Relaxed structures: SnC

Films of SnC with (11-20) faces were cut to different thicknesses. Hydrogen caps every broken bond. The in-plane lattice was held at the bulk's, and all atoms relaxed.

The (11-20) surface of SnC (P63mc), 3.5 Å film, hydrogen-capped, relaxed in PBEsol (GPAW):
16
Lattice="5.8104 0 0 0 6.1463 0 0 0 17.6326" pbc="T T F"
H 3.439 1.837 6.486
H 0.534 4.31 6.486
H 0.378 1.522 7.098
H 3.284 4.624 7.098
Sn 2.905 1.026 7.92
Sn 0 5.12 7.92
C 0.751 0.989 7.992
C 3.656 5.158 7.992
C 3.656 2.085 9.64
C 0.751 4.062 9.64
Sn 0 2.047 9.712
Sn 2.905 4.1 9.712
H 3.284 1.551 10.535
H 0.378 4.595 10.535
H 0.534 1.236 11.147
H 3.439 4.91 11.147
